Trigonal TiSnS3Se from first principles

TiSnS3Se was modelled from ZrSnS3Se (P3m1; itself made from SnS2 by substitution) by replacing Zr by Ti.

Method
We optimised the atoms and lattice with plane-wave rVV10 in the DFT code, keeping the symmetry. We then ran the hybrid HSE06 on the result.

Computing times, on virtual CPUs of a shared Intel Xeon (Granite Rapids) server
Method | k-points | One run
rVV10 | 13×13×4 | 88 s on 1 CPU
HSE06 | 7×7×2 | 2 min on 2 CPUs
One run is the wall time to compute the 6-atom cell from scratch, at fixed geometry with those k-points, plus any analysis of its bands, orbitals and charges, which differs between methods.

The formation energy's elemental references include the S8 molecule. The geometry comes from the rVV10 functional, which tends to make lattice constants too large, by up to about 3%.

Structure
Trigonal, P3m1 (No. 156), with a = 3.634 Å, c = 11.886 Å
S 1c (2/3, 1/3, 0.7482), 1b (1/3, 2/3, 0.2459), 1a (0, 0, 0.4917)
Se 1a (0, 0, 0.0051)
Ti 1c (2/3, 1/3, 0.1390)
Sn 1b (1/3, 2/3, 0.6201)

Ti has 3 S at 2.45 and 3 Se at 2.63 Å; Sn has 6 S at 2.59 Å.

Properties
Property | rVV10 | HSE06
Band gap (eV) | 0.11 | 0.79
Formation energy (eV/atom) | −0.861 | n/a
Volume per atom (Å³) | 22.66 | n/a
Bulk modulus (GPa) | 37 | n/a
Shear modulus (GPa) | 20 | n/a
Highest TO phonon at Γ (cm⁻¹) | 343 | n/a

Stability
At 0 K, rVV10 finds no imaginary vibration at the zone centre.